Relaxed structures: Ga4TeSe3

Biaxial strain was applied to Ga4TeSe3 in the (001) plane. Positive strain is tensile. Indices refer to the conventional cell of the ordered crystal (P2/m). On the hexagonal axes of the simpler crystal in which Se and Te aren't told apart, (001) is of the type {0001}. The atoms and the rest of the lattice relaxed, so that the only stress is the imposed one.

Ga4TeSe3 (P2/m), +1.5% biaxial strain in the (001) plane, relaxed in r2SCAN+D3(BJ) (VASP):
{"group": "P2/m", "cell": {"a": 6.723, "b": 3.902, "c": 16.229, "beta": 90.88}, "sites": [["Ga", "2m", 0.3415, 0, 0.1684], ["Ga", "2m", 0.3531, 0, 0.318], ["Ga", "2n", 0.1599, 0.5, 0.6816], ["Ga", "2n", 0.1608, 0.5, 0.8315], ["Se", "2m", 0.3181, 0, 0.6138], ["Se", "2m", 0.3279, 0, 0.8997], ["Se", "2n", 0.1711, 0.5, 0.1016], ["Te", "2n", 0.1843, 0.5, 0.4002]]}

Ga4TeSe3 (P2/m), +1.5% biaxial strain in the (001) plane, relaxed in PBE+D3(BJ) (VASP):
{"group": "P2/m", "cell": {"a": 6.75, "b": 3.917, "c": 16.03, "beta": 90.84}, "sites": [["Ga", "2m", 0.341, 0, 0.1672], ["Ga", "2m", 0.3524, 0, 0.3196], ["Ga", "2n", 0.1604, 0.5, 0.6797], ["Ga", "2n", 0.1615, 0.5, 0.8325], ["Se", "2m", 0.319, 0, 0.6096], ["Se", "2m", 0.3282, 0, 0.9029], ["Se", "2n", 0.1705, 0.5, 0.0984], ["Te", "2n", 0.1838, 0.5, 0.4042]]}

Ga4TeSe3 (P2/m), +3% biaxial strain in the (001) plane, relaxed in r2SCAN+D3(BJ) (VASP):
{"group": "P2/m", "cell": {"a": 6.822, "b": 3.959, "c": 16.072, "beta": 90.95}, "sites": [["Ga", "2m", 0.3415, 0, 0.1669], ["Ga", "2m", 0.3548, 0, 0.3182], ["Ga", "2n", 0.1598, 0.5, 0.6817], ["Ga", "2n", 0.161, 0.5, 0.8334], ["Se", "2m", 0.3171, 0, 0.6146], ["Se", "2m", 0.3281, 0, 0.9003], ["Se", "2n", 0.171, 0.5, 0.1013], ["Te", "2n", 0.1851, 0.5, 0.3991]]}

Ga4TeSe3 (P2/m), +3% biaxial strain in the (001) plane, relaxed in PBE+D3(BJ) (VASP):
{"group": "P2/m", "cell": {"a": 6.849, "b": 3.974, "c": 15.877, "beta": 90.82}, "sites": [["Ga", "2m", 0.3414, 0, 0.1662], ["Ga", "2m", 0.3532, 0, 0.3203], ["Ga", "2n", 0.1612, 0.5, 0.6792], ["Ga", "2n", 0.1616, 0.5, 0.8337], ["Se", "2m", 0.3191, 0, 0.6098], ["Se", "2m", 0.3279, 0, 0.9031], ["Se", "2n", 0.1708, 0.5, 0.0987], ["Te", "2n", 0.1835, 0.5, 0.4036]]}

Ga4TeSe3 (P2/m), +4.5% biaxial strain in the (001) plane, relaxed in r2SCAN+D3(BJ) (VASP):
{"group": "P2/m", "cell": {"a": 6.921, "b": 4.017, "c": 15.949, "beta": 90.87}, "sites": [["Ga", "2m", 0.3415, 0, 0.1663], ["Ga", "2m", 0.3541, 0, 0.3189], ["Ga", "2n", 0.1616, 0.5, 0.6809], ["Ga", "2n", 0.1616, 0.5, 0.8339], ["Se", "2m", 0.3188, 0, 0.6148], ["Se", "2m", 0.328, 0, 0.8998], ["Se", "2n", 0.1708, 0.5, 0.1022], ["Te", "2n", 0.1836, 0.5, 0.3986]]}

Ga4TeSe3 (P2/m), +4.5% biaxial strain in the (001) plane, relaxed in PBE+D3(BJ) (VASP):
{"group": "P2/m", "cell": {"a": 6.949, "b": 4.032, "c": 15.695, "beta": 90.81}, "sites": [["Ga", "2m", 0.3411, 0, 0.1652], ["Ga", "2m", 0.3532, 0, 0.3214], ["Ga", "2n", 0.1624, 0.5, 0.835], ["Ga", "2n", 0.1629, 0.5, 0.6783], ["Se", "2m", 0.32, 0, 0.6096], ["Se", "2m", 0.3285, 0, 0.9033], ["Se", "2n", 0.1704, 0.5, 0.0989], ["Te", "2n", 0.1824, 0.5, 0.4033]]}

Ga4TeSe3 (P2/m), +4.5% biaxial strain in the (001) plane, other dimensions held, relaxed in r2SCAN+D3(BJ) (VASP):
{"group": "P2/m", "cell": {"a": 6.921, "b": 4.017, "c": 16.351, "beta": 90.97}, "sites": [["Ga", "2m", 0.3412, 0, 0.168], ["Ga", "2m", 0.3547, 0, 0.3172], ["Ga", "2n", 0.1608, 0.5, 0.6829], ["Ga", "2n", 0.1618, 0.5, 0.8325], ["Se", "2m", 0.3177, 0, 0.6181], ["Se", "2m", 0.3286, 0, 0.8971], ["Se", "2n", 0.1705, 0.5, 0.1048], ["Te", "2n", 0.1843, 0.5, 0.3953]]}

Ga4TeSe3 (P2/m), +4.5% biaxial strain in the (001) plane, other dimensions held, relaxed in PBE+D3(BJ) (VASP):
{"group": "P2/m", "cell": {"a": 6.949, "b": 4.032, "c": 16.166, "beta": 90.9}, "sites": [["Ga", "2m", 0.341, 0, 0.1678], ["Ga", "2m", 0.3534, 0, 0.3201], ["Ga", "2n", 0.1618, 0.5, 0.6799], ["Ga", "2n", 0.1622, 0.5, 0.8326], ["Se", "2m", 0.3189, 0, 0.6129], ["Se", "2m", 0.3289, 0, 0.8994], ["Se", "2n", 0.1703, 0.5, 0.1025], ["Te", "2n", 0.1831, 0.5, 0.4004]]}
